Trigonal Al4Ga2SbAs5 from first principles

Al4Ga2SbAs5 was built from In2GaP3 (R3; itself made from InP by substitution) by replacing In by Al, then replacing P by Sb, then replacing 83.3% of the Sb by As in an ordered pattern.

How was it computed?
HSE06: hybrid DFT (our DFT code), gave the structure
r2SCAN: meta-GGA DFT (our DFT code), relaxed for itself
MACE-MPA-0: machine-learned potential, relaxed for itself

Computing times, on virtual CPUs of a shared AMD EPYC server
Method | k-points | One run
HSE06 (our DFT code) | 3×3×3 | 53 s on 2 CPUs
r2SCAN (our DFT code) | 4×4×4 | 42 s on 1 CPU
MACE-MPA-0 | n/a | under 1 s on 1 CPU
One run is the wall time to compute the 12-atom cell from scratch, at fixed geometry with those k-points, plus any analysis of its bands, orbitals and charges, which differs between methods. Semilocal runs correct the energies, forces and stresses of HSE06 (our DFT code) for a coarse k-mesh, and a single run's time leaves them out.

Spin-orbit coupling is left out of the properties listed below, though the crystal holds Sb.

What does the calculation predict?
Method | Band gap (eV) | Formation energy (eV/atom) | Volume per atom (Å³) | Bulk modulus (GPa)
HSE06 | 1.41 | −0.496 | 23.92 | n/a
r2SCAN | 1.10 | −0.491 | 23.86 | n/a
MACE-MPA-0 | n/a | −0.383 | 24.50 | 69

In HSE06 the gap is direct. PBEsol in our DFT code disagrees on the band gap, giving 0.61 eV. LDA in the program GPAW disagrees on the band gap, giving 0.65 eV.

What is known of its stability?
At 0 K, HSE06 finds no imaginary vibration at the zone centre. Its HSE06 energy of mixing from Al2GaSb3 and Al2GaAs3 in the R3 structure is +18 meV/atom.

Where are the atoms?
data_Al4Ga2SbAs5
_symmetry_space_group_name_H-M 'R3'
_symmetry_Int_Tables_number 146
_cell_length_a 7.04
_cell_length_b 7.04
_cell_length_c 20.067
_cell_angle_alpha 90
_cell_angle_beta 90
_cell_angle_gamma 120
loop_
_atom_site_label
_atom_site_fract_x
_atom_site_fract_y
_atom_site_fract_z
As1 0 0 0.3738
As2 0.0051 0.3373 0.2085
Sb1 0 0 0.0407
As3 0 0 0.7109
Ga1 0 0 0.1707
Ga2 0 0 0.8358
Al1 0 0 0.4975
Al2 0.0199 0.3363 0.3317